Relaxed structures: CsRbPdSe2

The Rb and Cs atoms of CsRbPdSe2 were arranged in different patterns on the sites that they share. All patterns used one cell of 20 atoms with 8 of these sites, and the atoms and the lattice relaxed.

CsRbPdSe2 (C2/m), C2/m order with 71% unlike pairs, relaxed in HSE06:
{"group": "C2/m", "cell": {"a": 11.165, "b": 7.816, "c": 7.662, "beta": 110.03}, "sites": [["Cs", "4i", 0.1908, 0.5, 0.3449], ["Pd", "4i", 0.0021, 0, 0.251], ["Rb", "4i", 0.1951, 0.5, 0.8473], ["Se", "4g", 0, 0.205, 0], ["Se", "4h", 0, 0.2064, 0.5]]}

CsRbPdSe2 (C2/m), C2/m order with 71% unlike pairs, relaxed in PBEsol:
{"group": "C2/m", "cell": {"a": 11.008, "b": 7.609, "c": 7.633, "beta": 110.29}, "sites": [["Cs", "4i", 0.1916, 0.5, 0.3456], ["Pd", "4i", 0.0029, 0, 0.2514], ["Rb", "4i", 0.196, 0.5, 0.848], ["Se", "4g", 0, 0.2082, 0], ["Se", "4h", 0, 0.2096, 0.5]]}

CsRbPdSe2 (C2/m), C2/m order with 71% unlike pairs, relaxed in r2SCAN:
{"group": "C2/m", "cell": {"a": 11.128, "b": 7.804, "c": 7.664, "beta": 110.07}, "sites": [["Cs", "4i", 0.192, 0.5, 0.3453], ["Pd", "4i", 0.0026, 0, 0.2512], ["Rb", "4i", 0.1957, 0.5, 0.8475], ["Se", "4g", 0, 0.2069, 0], ["Se", "4h", 0, 0.2087, 0.5]]}

CsRbPdSe2 (Imm2), relaxed in PBEsol:
{"group": "Imm2", "cell": {"a": 3.819, "b": 7.616, "c": 10.319}, "sites": [["Cs", "2b", 0, 0.5, 0.3078], ["Pd", "2a", 0, 0, 0.4997], ["Rb", "2b", 0, 0.5, 0.6952], ["Se", "4d", 0, 0.2914, 0.9988]]}

CsRbPdSe2 (C2/m), C2/m order with 43% unlike pairs, relaxed in HSE06:
{"group": "C2/m", "cell": {"a": 15.561, "b": 7.798, "c": 11.168, "beta": 112.35}, "sites": [["Cs", "4i", 0.0773, 0, 0.7671], ["Cs", "4i", 0.1733, 0.5, 0.9786], ["Pd", "4i", 0.1235, 0, 0.1286], ["Pd", "4i", 0.1266, 0.5, 0.6214], ["Rb", "4i", 0.0769, 0.5, 0.2731], ["Rb", "4i", 0.1731, 0, 0.4815], ["Se", "4g", 0, 0.2073, 0], ["Se", "4h", 0, 0.2952, 0.5], ["Se", "8j", 0.2466, 0.2063, 0.2582]]}

CsRbPdSe2 (C2/m), C2/m order with 43% unlike pairs, relaxed in PBEsol:
{"group": "C2/m", "cell": {"a": 15.419, "b": 7.592, "c": 11.005, "beta": 111.77}, "sites": [["Cs", "4i", 0.0778, 0, 0.7685], ["Cs", "4i", 0.1742, 0.5, 0.9784], ["Pd", "4i", 0.1235, 0, 0.1282], ["Pd", "4i", 0.1265, 0.5, 0.6218], ["Rb", "4i", 0.076, 0.5, 0.2731], ["Rb", "4i", 0.1728, 0, 0.4805], ["Se", "4g", 0, 0.2106, 0], ["Se", "4h", 0, 0.292, 0.5], ["Se", "8j", 0.2467, 0.2094, 0.2577]]}

CsRbPdSe2 (C2/m), C2/m order with 43% unlike pairs, relaxed in r2SCAN:
{"group": "C2/m", "cell": {"a": 15.539, "b": 7.782, "c": 11.129, "beta": 112.16}, "sites": [["Cs", "4i", 0.0775, 0, 0.7682], ["Cs", "4i", 0.1742, 0.5, 0.9773], ["Pd", "4i", 0.1232, 0, 0.129], ["Pd", "4i", 0.1269, 0.5, 0.621], ["Rb", "4i", 0.0763, 0.5, 0.2734], ["Rb", "4i", 0.1726, 0, 0.4812], ["Se", "4g", 0, 0.2098, 0], ["Se", "4h", 0, 0.2933, 0.5], ["Se", "8j", 0.246, 0.2085, 0.2592]]}

CsRbPdSe2 (C2/m), C2/m order with 36% unlike pairs, relaxed in HSE06:
{"group": "C2/m", "cell": {"a": 15.528, "b": 7.797, "c": 11.178, "beta": 112.24}, "sites": [["Cs", "4i", 0.0495, 0.5, 0.8534], ["Cs", "4i", 0.1998, 0, 0.8914], ["Pd", "2a", 0, 0, 0], ["Pd", "2d", 0, 0.5, 0.5], ["Pd", "4i", 0.2489, 0, 0.2571], ["Rb", "4i", 0.0487, 0, 0.3586], ["Rb", "4i", 0.2024, 0.5, 0.3965], ["Se", "8j", 0.1239, 0.2045, 0.1324], ["Se", "8j", 0.1261, 0.2921, 0.6172]]}

CsRbPdSe2 (C2/m), C2/m order with 36% unlike pairs, relaxed in PBEsol:
{"group": "C2/m", "cell": {"a": 15.375, "b": 7.591, "c": 11.019, "beta": 111.62}, "sites": [["Cs", "4i", 0.0505, 0.5, 0.854], ["Cs", "4i", 0.2, 0, 0.8927], ["Pd", "2a", 0, 0, 0], ["Pd", "2d", 0, 0.5, 0.5], ["Pd", "4i", 0.2493, 0, 0.2566], ["Rb", "4i", 0.0483, 0, 0.357], ["Rb", "4i", 0.2017, 0.5, 0.3967], ["Se", "8j", 0.124, 0.2076, 0.1322], ["Se", "8j", 0.1259, 0.2889, 0.6176]]}

CsRbPdSe2 (C2/m), C2/m order with 36% unlike pairs, relaxed in r2SCAN:
{"group": "C2/m", "cell": {"a": 15.484, "b": 7.781, "c": 11.148, "beta": 111.98}, "sites": [["Cs", "4i", 0.0508, 0.5, 0.8531], ["Cs", "4i", 0.1991, 0, 0.8922], ["Pd", "2a", 0, 0, 0], ["Pd", "2d", 0, 0.5, 0.5], ["Pd", "4i", 0.2488, 0, 0.2579], ["Rb", "4i", 0.0485, 0, 0.3579], ["Rb", "4i", 0.202, 0.5, 0.3963], ["Se", "8j", 0.1237, 0.2066, 0.1333], ["Se", "8j", 0.1263, 0.2898, 0.6162]]}
